Relaxed structures: HfZrO4

Superlattices of HfZrO4 and HfTiO4 were built with (001) interfaces. Each has n planes of Zr and then n of Ti, and n was varied. Each stands free: its atoms and lattice relaxed, so the two kinds of layer share one in-plane lattice. The two pure crystals are given unstrained, in the same structure.

Hf2ZrTiO8 (P-4m2), 1 + 1 superlattice, unstable to distortion according to a learned potential, relaxed in PBEsol (VASP):
{"group": "P-4m2", "cell": {"a": 3.52, "c": 10.265}, "sites": [["Hf", "2e", 0, 0, 0.2455], ["O", "2g", 0, 0.5, 0.1479], ["O", "2g", 0, 0.5, 0.3983], ["O", "2g", 0, 0.5, 0.655], ["O", "2g", 0, 0.5, 0.9111], ["Ti", "1b", 0.5, 0.5, 0], ["Zr", "1c", 0.5, 0.5, 0.5]]}

Hf2ZrTiO8 (P-4m2), 2 + 2 superlattice, unstable to distortion according to a learned potential, relaxed in PBEsol (VASP):
{"group": "P-4m2", "cell": {"a": 3.52, "c": 20.53}, "sites": [["Hf", "1a", 0, 0, 0], ["Hf", "1d", 0, 0, 0.5], ["Hf", "2e", 0, 0, 0.2462], ["O", "2g", 0, 0.5, 0.0793], ["O", "2g", 0, 0.5, 0.1974], ["O", "2g", 0, 0.5, 0.3222], ["O", "2g", 0, 0.5, 0.4496], ["O", "2g", 0, 0.5, 0.5753], ["O", "2g", 0, 0.5, 0.704], ["O", "2g", 0, 0.5, 0.8325], ["O", "2g", 0, 0.5, 0.9518], ["Ti", "2f", 0.5, 0.5, 0.1233], ["Zr", "2f", 0.5, 0.5, 0.3733]]}
